Relaxed structures: Sr3AsClBr2

In Sr3AsClBr2, every Sr atom was replaced by Ca, Ba or Pb. Each began in the structure of Sr3AsClBr2, and the atoms and the lattice relaxed within its symmetry.

Sr3AsClBr2 (P4/mmm), relaxed in r2SCAN (VASP):
{"group": "P4/mmm", "cell": {"a": 6.17, "c": 6.276}, "sites": [["As", "1b", 0, 0, 0.5], ["Br", "2f", 0, 0.5, 0], ["Cl", "1d", 0.5, 0.5, 0.5], ["Sr", "1a", 0, 0, 0], ["Sr", "2e", 0, 0.5, 0.5]]}

Sr3AsClBr2 (P4/mmm), relaxed in TM (VASP):
{"group": "P4/mmm", "cell": {"a": 6.127, "c": 6.228}, "sites": [["As", "1b", 0, 0, 0.5], ["Br", "2f", 0, 0.5, 0], ["Cl", "1d", 0.5, 0.5, 0.5], ["Sr", "1a", 0, 0, 0], ["Sr", "2e", 0, 0.5, 0.5]]}

Sr3AsClBr2 (P4/mmm), relaxed in LDA (SIESTA):
{"group": "P4/mmm", "cell": {"a": 6.018, "c": 6.12}, "sites": [["As", "1b", 0, 0, 0.5], ["Br", "2f", 0, 0.5, 0], ["Cl", "1d", 0.5, 0.5, 0.5], ["Sr", "1a", 0, 0, 0], ["Sr", "2e", 0, 0.5, 0.5]]}

Ca3AsClBr2 (P4/mmm), relaxed in r2SCAN (VASP):
{"group": "P4/mmm", "cell": {"a": 5.836, "c": 5.946}, "sites": [["As", "1b", 0, 0, 0.5], ["Br", "2f", 0, 0.5, 0], ["Ca", "1a", 0, 0, 0], ["Ca", "2e", 0, 0.5, 0.5], ["Cl", "1d", 0.5, 0.5, 0.5]]}

Ca3AsClBr2 (P4/mmm), relaxed in PBEsol (VASP):
{"group": "P4/mmm", "cell": {"a": 5.773, "c": 5.88}, "sites": [["As", "1b", 0, 0, 0.5], ["Br", "2f", 0, 0.5, 0], ["Ca", "1a", 0, 0, 0], ["Ca", "2e", 0, 0.5, 0.5], ["Cl", "1d", 0.5, 0.5, 0.5]]}

Ca3AsClBr2 (P4/mmm), relaxed in TM (VASP):
{"group": "P4/mmm", "cell": {"a": 5.793, "c": 5.896}, "sites": [["As", "1b", 0, 0, 0.5], ["Br", "2f", 0, 0.5, 0], ["Ca", "1a", 0, 0, 0], ["Ca", "2e", 0, 0.5, 0.5], ["Cl", "1d", 0.5, 0.5, 0.5]]}

Ca3AsClBr2 (P4/mmm), relaxed in LDA (SIESTA):
{"group": "P4/mmm", "cell": {"a": 5.687, "c": 5.796}, "sites": [["As", "1b", 0, 0, 0.5], ["Br", "2f", 0, 0.5, 0], ["Ca", "1a", 0, 0, 0], ["Ca", "2e", 0, 0.5, 0.5], ["Cl", "1d", 0.5, 0.5, 0.5]]}

Ba3AsClBr2 (P4/mmm), relaxed in PBEsol (VASP):
{"group": "P4/mmm", "cell": {"a": 6.438, "c": 6.538}, "sites": [["As", "1b", 0, 0, 0.5], ["Ba", "1a", 0, 0, 0], ["Ba", "2e", 0, 0.5, 0.5], ["Br", "2f", 0, 0.5, 0], ["Cl", "1d", 0.5, 0.5, 0.5]]}

Ba3AsClBr2 (P4/mmm), relaxed in TM (VASP):
{"group": "P4/mmm", "cell": {"a": 6.48, "c": 6.581}, "sites": [["As", "1b", 0, 0, 0.5], ["Ba", "1a", 0, 0, 0], ["Ba", "2e", 0, 0.5, 0.5], ["Br", "2f", 0, 0.5, 0], ["Cl", "1d", 0.5, 0.5, 0.5]]}

Ba3AsClBr2 (P4/mmm), relaxed in LDA (SIESTA):
{"group": "P4/mmm", "cell": {"a": 6.362, "c": 6.46}, "sites": [["As", "1b", 0, 0, 0.5], ["Ba", "1a", 0, 0, 0], ["Ba", "2e", 0, 0.5, 0.5], ["Br", "2f", 0, 0.5, 0], ["Cl", "1d", 0.5, 0.5, 0.5]]}

Pb3AsClBr2 (P4/mmm), unstable to distortion according to a learned potential, relaxed in PBEsol (VASP):
{"group": "P4/mmm", "cell": {"a": 6.019, "c": 6.092}, "sites": [["As", "1b", 0, 0, 0.5], ["Br", "2f", 0, 0.5, 0], ["Cl", "1d", 0.5, 0.5, 0.5], ["Pb", "1a", 0, 0, 0], ["Pb", "2e", 0, 0.5, 0.5]]}

Pb3AsClBr2 (P4/mmm), unstable to distortion according to a learned potential, relaxed in TM (VASP):
{"group": "P4/mmm", "cell": {"a": 6.049, "c": 6.127}, "sites": [["As", "1b", 0, 0, 0.5], ["Br", "2f", 0, 0.5, 0], ["Cl", "1d", 0.5, 0.5, 0.5], ["Pb", "1a", 0, 0, 0], ["Pb", "2e", 0, 0.5, 0.5]]}

Pb3AsClBr2 (P4/mmm), unstable to distortion according to a learned potential, relaxed in HSE06 (VASP):
{"group": "P4/mmm", "cell": {"a": 6.102, "c": 6.184}, "sites": [["As", "1b", 0, 0, 0.5], ["Br", "2f", 0, 0.5, 0], ["Cl", "1d", 0.5, 0.5, 0.5], ["Pb", "1a", 0, 0, 0], ["Pb", "2e", 0, 0.5, 0.5]]}

Pb3AsClBr2 (P4/mmm), unstable to distortion according to a learned potential, relaxed in LDA (SIESTA):
{"group": "P4/mmm", "cell": {"a": 5.981, "c": 6.056}, "sites": [["As", "1b", 0, 0, 0.5], ["Br", "2f", 0, 0.5, 0], ["Cl", "1d", 0.5, 0.5, 0.5], ["Pb", "1a", 0, 0, 0], ["Pb", "2e", 0, 0.5, 0.5]]}

Ba3AsClBr2 (P4/mmm), held on the lattice of Sr3AsClBr2, relaxed in r2SCAN (VASP):
{"group": "P4/mmm", "cell": {"a": 6.17, "c": 6.276}, "sites": [["As", "1b", 0, 0, 0.5], ["Ba", "1a", 0, 0, 0], ["Ba", "2e", 0, 0.5, 0.5], ["Br", "2f", 0, 0.5, 0], ["Cl", "1d", 0.5, 0.5, 0.5]]}

Ba3AsClBr2 (P4/mmm), held on the lattice of Sr3AsClBr2, relaxed in PBEsol (VASP):
{"group": "P4/mmm", "cell": {"a": 6.102, "c": 6.203}, "sites": [["As", "1b", 0, 0, 0.5], ["Ba", "1a", 0, 0, 0], ["Ba", "2e", 0, 0.5, 0.5], ["Br", "2f", 0, 0.5, 0], ["Cl", "1d", 0.5, 0.5, 0.5]]}

Ba3AsClBr2 (P4/mmm), held on the lattice of Sr3AsClBr2, relaxed in TM (VASP):
{"group": "P4/mmm", "cell": {"a": 6.127, "c": 6.228}, "sites": [["As", "1b", 0, 0, 0.5], ["Ba", "1a", 0, 0, 0], ["Ba", "2e", 0, 0.5, 0.5], ["Br", "2f", 0, 0.5, 0], ["Cl", "1d", 0.5, 0.5, 0.5]]}

Ba3AsClBr2 (P4/mmm), held on the lattice of Sr3AsClBr2, relaxed in HSE06 (VASP):
{"group": "P4/mmm", "cell": {"a": 6.177, "c": 6.285}, "sites": [["As", "1b", 0, 0, 0.5], ["Ba", "1a", 0, 0, 0], ["Ba", "2e", 0, 0.5, 0.5], ["Br", "2f", 0, 0.5, 0], ["Cl", "1d", 0.5, 0.5, 0.5]]}

Ba3AsClBr2 (P4/mmm), held on the lattice of Sr3AsClBr2, relaxed in LDA (SIESTA):
{"group": "P4/mmm", "cell": {"a": 6.017, "c": 6.12}, "sites": [["As", "1b", 0, 0, 0.5], ["Ba", "1a", 0, 0, 0], ["Ba", "2e", 0, 0.5, 0.5], ["Br", "2f", 0, 0.5, 0], ["Cl", "1d", 0.5, 0.5, 0.5]]}
